Trigonal MoTi2SiC4 from first principles

MoTi2SiC4 was derived from WTi2SiC4 (P3m1; itself made from SiC by substitution) by replacing W by Mo.

Method
r2SCAN: meta-GGA DFT (our DFT code), gave the structure
HSE06: hybrid DFT (our DFT code), relaxed for itself
PBEsol: plane-wave DFT (our DFT code), relaxed for itself

Computing times, on virtual CPUs of a shared AMD EPYC server
Method | k-points | One run
r2SCAN (our DFT code) | 14×14×4 | 69 s on 1 CPU
PBEsol (our DFT code) | 14×14×4 | 41 s on 1 CPU
r2SCAN+SOC (VASP) | 14×14×4 | not given
r2SCAN+rVV10 (our DFT code) | 14×14×4 | 2 min on 1 CPU
TM (VASP) | 14×14×4 | not given
HSEsol (VASP) | 8×8×2 | not given
HSE06 (our DFT code) | 13×13×4 | 61 s on 6 CPUs
One run is the wall time to compute the 8-atom cell from scratch, at fixed geometry with those k-points, plus any analysis of its bands, orbitals and charges, which differs between methods.

The formation energy's elemental references include diamond-cubic C. HSE06 tends to make a metal's bands too wide and its moments too large, so a GGA is often nearer to measurement. The density of states is a broadened average over interpolated bands, and can be 20% or more from the value at the Fermi level itself.

Properties
Formation energy (eV/atom): r2SCAN gives −0.096, HSE06 gives 0.000, PBEsol gives 0.050
Volume per atom (Å³): r2SCAN gives 12.32, HSE06 gives 12.15, PBEsol gives 12.13
Bulk modulus (GPa): PBEsol gives 196
Density of states at E_F (states/eV per atom): r2SCAN gives 0.32, HSE06 gives 0.28, PBEsol gives 0.32
Shear modulus (GPa): PBEsol gives 56
Debye temperature from elasticity (K): PBEsol gives 509

It has no band gap in r2SCAN, and the states at the Fermi level are mainly Mo d and Ti d. It has none in HSE06 either.

Stability
At 0 K, r2SCAN finds no imaginary vibration at the zone centre.

Structure
The crystal is trigonal (P3m1). Its primitive cell in JSON:
{"lattice_angstrom": [[3.2478, 0.0, 0.0], [-1.6239, 2.8127, 0.0], [0.0, 0.0, 10.7858]], "species": ["C", "C", "C", "C", "Si", "Ti", "Ti", "Mo"], "fractional": [[0.0, 0.0, 0.7615], [0.6667, 0.3333, 0.2478], [0.3333, 0.6667, 0.5049], [0.3333, 0.6667, 0.9862], [0.0, 0.0, 0.9339], [0.6667, 0.3333, 0.44], [0.3333, 0.6667, 0.6955], [0.3333, 0.6667, 0.182]]}